Crystal record: CuCrV2O8 (C2/m)

The starting structure is that of CrVO4 (C2/m), with the Cr on one of its sites replaced by Cu.

Method
VASP relaxed the atoms and the lattice in PBE+U, with PBE PAW potentials (O, V_pv, Cr_pv, Cu), a 520 eV cutoff, Gaussian smearing of 0.05 eV, U = 3.25 eV on V d, U = 3.7 eV on Cr d and 4×4×4 k-points along the computed cell's own vectors. r2SCAN was run once at that geometry, with no U, from the same starting spins. Its potential for Cr has the 3p shell in the core. The spins are collinear and spin–orbit coupling is left out, so no moment has an orbital part. An atom's moment is the part within a sphere round it, so the atoms' moments needn't add up to the cell's. In a test, such moments on V to Ni lay typically 0.2 to 0.4 μB from measured ordered moments. In a test, a search of spin orders like the one below ended with antiparallel spins for three in four known antiferromagnets, and with parallel ones for seven in eight ferromagnets.

Computing times, on virtual CPUs of a shared Intel Xeon server
Method | k-points | Work | Runs | Total CPU time
PBE+U (VASP) | 4×4×4 | 1 cell of 24 atoms, relaxed | 7 | 5.9 h
r2SCAN (VASP) | 4×4×4 | 1 cell of 24 atoms, fixed geometry | 1 | 2.1 h
A total includes any relaxation, mostly from another method's geometry, and further runs for band edges, spin states, other properties or references, whose cells and meshes can differ.

In a metal, r2SCAN tends to overstate moments. The PBE+U formation energy is against the pure elements, each relaxed by the same method but with no U on V or Cr. It includes the fitted corrections of Wang et al. (2021) that the Materials Project uses: −0.687 eV for each O, −1.700 eV for each V and −1.999 eV for each Cr. In a test on known compounds, such values lay typically 0.05 eV per atom from measured enthalpies, and over 0.18 in one case of ten. It doesn't show whether the crystal is stable against other compounds.

Structure
The crystal is monoclinic (C2/m). Its 24-atom cell in fractional coordinates:
a, b, c = 6.722, 6.722, 6.91 Å; α, β, γ = 102.54°, 102.54°, 84.81°
O 0.5254 0.2078 0.9723
O 0.7922 0.4746 0.0277
O 0.4746 0.7922 0.0277
O 0.2078 0.5254 0.9723
O 0.8037 0.1055 0.6977
O 0.8945 0.1963 0.3023
O 0.1963 0.8945 0.3023
O 0.1055 0.8037 0.6977
O 0.8586 0.8586 0.9566
O 0.1414 0.1414 0.0434
O 0.2088 0.2088 0.6383
O 0.7912 0.7912 0.3617
O 0.4997 0.791 0.6124
O 0.5003 0.209 0.3876
O 0.209 0.5003 0.3876
O 0.791 0.4997 0.6124
V 0.7245 0.7245 0.1011
V 0.2755 0.2755 0.8989
V 0.2523 0.7477 0.5
V 0.7477 0.2523 0.5
Cr 0.2013 0.2013 0.3539
Cr 0.7987 0.7987 0.6461
Cu 0.1794 0.8206 0
Cu 0.8206 0.1794 0

Spin moments in μB, in the same order of atoms:
PBE+U: −0.18 −0.18 −0.18 −0.18 −0.15 −0.15 −0.15 −0.15 −0.24 −0.24 −0.09 −0.09 −0.08 −0.08 −0.08 −0.08 0.05 0.05 0.13 0.13 2.83 2.83 −0.84 −0.84
r2SCAN: −0.17 −0.17 −0.17 −0.17 −0.14 −0.14 −0.14 −0.14 −0.23 −0.23 −0.06 −0.06 −0.07 −0.07 −0.07 −0.07 0.08 0.08 0.16 0.16 2.68 2.68 −0.90 −0.90

Results
Property | Method and value
Net spin moment of the 24-atom cell | PBE+U gives 2.00 μB, r2SCAN gives 2.00 μB
Formation energy | PBE+U gives −1.965 eV/atom
Volume | PBE+U gives 12.38 Å³ per atom

In PBE+U the state given has antiparallel spins that don't cancel, and no gap or one of under 0.1 eV. Its spins started with sizes of 4 μB on Cr and 1 μB on Cu. The crystal was first relaxed from a start with parallel spins, and two other patterns of signs were then tried at that geometry. The lower lay 39 meV per atom of Cr or Cu below the first state, so it was relaxed in its turn and is the one given. The first had parallel spins, with a net moment of 9.71 μB for this cell. An order that wasn't tried may lie lower. The relaxation kept the symmetry of the atoms and their starting spins. Any distortions of under 0.02 Å were then averaged out.